BaHgF2Cl2 (R-3m)

The starting structure is that of BaF2 (Fm-3m), with half of the Ba replaced by Hg and half of the F replaced by Cl in one ordered arrangement.

The geometry is from PBEsol (GPAW, 600 eV cutoff) under symmetry constraints. Single-point runs followed with the hybrid HSE06@PBE (GPAW). Values from the machine-learned potential PET-MAD-S 1.6+D3(BJ) follow a separate relaxation.

Computing times, on virtual CPUs of a shared server
Method | k-points | One run
PBEsol (GPAW) | 6×6×6 | 2.5 min on 2 CPUs
HSE06@PBE (GPAW) | 4×4×4 | 7.4 min on 2 CPUs
PET-MAD-S 1.6+D3(BJ) | n/a | under 1 s on 1 CPU
One run is the wall time to compute the 6-atom cell from scratch, at fixed geometry with those k-points, plus any analysis of its bands, orbitals and charges, which differs between methods.

A machine-learned potential finds that this structure, once disturbed, distorts and gains at least 158 meV per atom. Spin-orbit coupling is left out of the properties listed below, though the crystal holds Hg.

The crystal is trigonal (R-3m). Its primitive cell in fractional coordinates:
a, b, c = 5.172, 5.172, 7.129 Å; α, β, γ = 90°, 111.27°, 120°
F 0.7472 0.3736 0.1207
F 0.2528 0.6264 0.8793
Cl 0.2406 0.1203 0.3609
Cl 0.7594 0.8797 0.6391
Ba 0 0.5 0.5
Hg 0 0 0

At 0 K, PET-MAD-S 1.6+D3(BJ) finds it unstable against strain.

Property | Method and value
Band gap (eV) | PBEsol gives 2.36, HSE06@PBE gives 4.52
Formation energy (eV/atom) | PBEsol gives −1.922, PET-MAD-S 1.6+D3(BJ) gives −2.195
Volume per atom (Å³) | PBEsol gives 24.99, PET-MAD-S 1.6+D3(BJ) gives 25.39
Harmonic-mean electron mass (m_e) | PBEsol gives 0.831

In PBEsol the gap is nearly direct; the valence edge is mainly F p; the conduction edge is mainly Hg s and Cl p. BLYP in the program VASP disagrees on the volume per atom, giving 28.79 Å³. Local-orbital PBE in the program CP2K disagrees on the volume per atom, giving 27.47 Å³. mBJ in the program VASP has no result, as it failed a test of convergence.